Relaxed structures: Mn2PBr

In Mn2PBr, every P atom was replaced by As or Sb. Each began in the structure of Mn2PBr, and the atoms and the lattice relaxed within its symmetry.

Mn2AsBr (P3m1), held on the lattice of Mn2PBr, spin-polarized, relaxed in rVV10:
{"group": "P3m1", "cell": {"a": 3.93, "c": 6.691}, "sites": [["As", "1b", "1/3", "2/3", 0.4531], ["Br", "1c", "2/3", "1/3", 0.8957], ["Mn", "1b", "1/3", "2/3", 0.0916], ["Mn", "1c", "2/3", "1/3", 0.3097]]}
